Orthorhombic ZrPN3 from first principles

ZrPN3 was modelled from TiPN3 (Amm2) by replacing Ti by Zr.

How was it computed?
The geometry is from r2SCAN (VASP, 520 eV cutoff) under symmetry constraints. Single-point runs followed with G0W0@PBEsol (VASP). Values from PBEsol (Quantum ESPRESSO) follow a separate relaxation.

Computing times, on virtual CPUs of a shared Intel Xeon server
Method | k-points | One run
r2SCAN (VASP) | 9×6×6 | not given
PBEsol (Quantum ESPRESSO) | 9×6×6 | 93 s on 1 CPU
GLLB-SC (GPAW) | 9×6×6 | not given
HSE06 (PySCF) | 5×3×3 | not given
G0W0@PBEsol (VASP) | 4×3×3 | not given
One run is the wall time to compute the 5-atom cell from scratch, at fixed geometry with those k-points, plus any analysis of its bands, orbitals and charges, which differs between methods.

The G0W0@PBEsol gap is rough, as its k-mesh is coarse. The formation energy's elemental references include orthorhombic P.

Where are the atoms?
data_ZrPN3
_symmetry_space_group_name_H-M 'Amm2'
_symmetry_Int_Tables_number 38
_cell_length_a 2.977
_cell_length_b 5.509
_cell_length_c 8.854
_cell_angle_alpha 90
_cell_angle_beta 90
_cell_angle_gamma 90
loop_
_atom_site_label
_atom_site_fract_x
_atom_site_fract_y
_atom_site_fract_z
N1 0.5 0.2546 0.4776
N2 0 0 0.1797
P1 0.5 0 0.0728
Zr1 0 0 0.4203

Zr has 5 N at 2.11 to 2.13 Å; P has 4 N at 1.59 to 1.76 Å.

What does the calculation predict?
Band gap (eV): r2SCAN gives 0.97, G0W0@PBEsol gives 1.71, PBEsol gives 0.58
Formation energy (eV/atom): r2SCAN gives −1.032, PBEsol gives −0.937
Volume per atom (Å³): r2SCAN gives 14.52, PBEsol gives 14.50
Bulk modulus (GPa): r2SCAN gives 174, PBEsol gives 170
Harmonic-mean electron mass (m_e): r2SCAN gives 0.594, PBEsol gives 0.571
Shear modulus (GPa): r2SCAN gives 63, PBEsol gives 58

In r2SCAN the gap is direct; the valence edge is mainly N p; the conduction edge is mainly Zr d.

What is known of its stability?
At 0 K, PBEsol finds no imaginary vibration at the zone centre, though the machine-learned potential PET-MAD-S 1.6 finds a vibration that is very soft or unstable.